Relaxed structures: Cd5HgS5Se

The amount of As in Cd5HgS5Se was varied, by putting it in place of one S atom (next to 4 Cd) in cells of 36 and 12 atoms. In each cell the atoms and the lattice relaxed.

Cd5HgS5Se (P31m), relaxed in PBEsol (our DFT code):
{"group": "P31m", "cell": {"a": 7.201, "c": 6.774}, "sites": [["Cd", "2b", "1/3", "2/3", 0.5026], ["Cd", "3c", 0, 0.3444, 0.0036], ["Hg", "1a", 0, 0, 0.4864], ["S", "2b", "1/3", "2/3", 0.8756], ["S", "3c", 0, 0.3388, 0.3766], ["Se", "1a", 0, 0, 0.8784]]}

Cd5HgS5Se (P31m), relaxed in LDA (SIESTA):
{"group": "P31m", "cell": {"a": 7.105, "c": 6.662}, "sites": [["Cd", "2b", "1/3", "2/3", 0.5024], ["Cd", "3c", 0, 0.345, 0.004], ["Hg", "1a", 0, 0, 0.4821], ["S", "2b", "1/3", "2/3", 0.8762], ["S", "3c", 0, 0.3391, 0.3778], ["Se", "1a", 0, 0, 0.8772]]}

As substituting for S (next to 4 Cd) in Cd5HgS5Se (P31m), 6.67% As, spin-polarized, relaxed in r2SCAN (our DFT code):
{"group": "R3", "cell": {"a": 12.575, "c": 20.676}, "sites": [["As", "3a", 0, 0, 0.0429], ["Cd", "3a", 0, 0, 0.1672], ["Cd", "3a", 0, 0, 0.5007], ["Cd", "3a", 0, 0, 0.8318], ["Cd", "9b", 0.0005, 0.3358, 0.8318], ["Cd", "9b", 0.1037, 0.2206, 0.9945], ["Cd", "9b", 0.104, 0.2191, 0.6656], ["Cd", "9b", 0.1048, 0.2185, 0.3339], ["Hg", "9b", 0.0036, 0.6702, 0.1707], ["S", "3a", 0, 0, 0.377], ["S", "3a", 0, 0, 0.7078], ["S", "9b", 0, 0.3327, 0.375], ["S", "9b", 0.1074, 0.2211, 0.2111], ["S", "9b", 0.1074, 0.2211, 0.5418], ["S", "9b", 0.1088, 0.2223, 0.8715], ["Se", "9b", 0.0004, 0.6684, 0.041]]}

As substituting for S (next to 4 Cd) in Cd5HgS5Se (P31m), 6.67% As, spin-polarized, relaxed in PBEsol (our DFT code):
{"group": "R3", "cell": {"a": 12.457, "c": 20.49}, "sites": [["As", "3a", 0, 0, 0.0427], ["Cd", "3a", 0, 0, 0.167], ["Cd", "3a", 0, 0, 0.5006], ["Cd", "3a", 0, 0, 0.8321], ["Cd", "9b", 0.0005, 0.3359, 0.8318], ["Cd", "9b", 0.1029, 0.2198, 0.9946], ["Cd", "9b", 0.1041, 0.2191, 0.6657], ["Cd", "9b", 0.1048, 0.2185, 0.3337], ["Hg", "9b", 0.0033, 0.6696, 0.1707], ["S", "3a", 0, 0, 0.3769], ["S", "3a", 0, 0, 0.708], ["S", "9b", 0.0002, 0.3327, 0.375], ["S", "9b", 0.1075, 0.2211, 0.5419], ["S", "9b", 0.1077, 0.2211, 0.2109], ["S", "9b", 0.1089, 0.2226, 0.8715], ["Se", "9b", 0.0007, 0.6685, 0.0411]]}

As substituting for S (next to 4 Cd) in Cd5HgS5Se (P31m), 20% As, relaxed in r2SCAN (our DFT code):
12
Lattice="0 0 -6.9951 3.6226 -6.2745 0 -3.6226 -6.2745 0" pbc="T T T"
Cd -1.131 -6.264 -6.923
Cd 2.368 -4.122 -6.923
Cd -1.237 -2.163 -6.923
S -1.187 -6.239 -4.383
S 2.374 -4.183 -4.383
S -1.187 -2.127 -4.383
Hg 0 0 -3.559
Cd 0 -8.366 -3.53
Cd 0 -4.183 -3.437
As 0 -8.366 -0.944
S 0 -4.183 -0.873
Se 0 0 -0.871

As substituting for S (next to 4 Cd) in Cd5HgS5Se (P31m), 20% As, relaxed in PBEsol (our DFT code):
12
Lattice="0 0 -6.9367 3.5877 -6.214 0 -3.5877 -6.214 0" pbc="T T T"
Cd -1.12 -6.201 -6.862
Cd 2.342 -4.084 -6.862
Cd -1.222 -2.143 -6.862
S -1.177 -6.179 -4.346
S 2.352 -4.144 -4.346
S -1.175 -2.106 -4.346
Cd 0 -8.285 -3.507
Hg 0 0 -3.528
Cd 0 -4.143 -3.407
As 0 -8.285 -0.939
S 0 -4.143 -0.868
Se 0 0 -0.866

As substituting for S (next to 4 Cd) in Cd5HgS5Se (P31m), 20% As, relaxed in LDA (SIESTA):
12
Lattice="0 0 -6.8433 3.532 -6.1176 0 -3.532 -6.1176 0" pbc="T T T"
Cd -1.097 -6.107 -6.763
Cd 2.305 -4.014 -6.763
Cd -1.208 -2.114 -6.763
S -1.156 -6.081 -4.285
S 2.313 -4.078 -4.285
S -1.157 -2.076 -4.285
Cd 0 -8.157 -3.471
Hg 0 0 -3.488
Cd 0 -4.078 -3.352
As 0 -8.157 -0.939
S 0 -4.078 -0.855
Se 0 0 -0.861
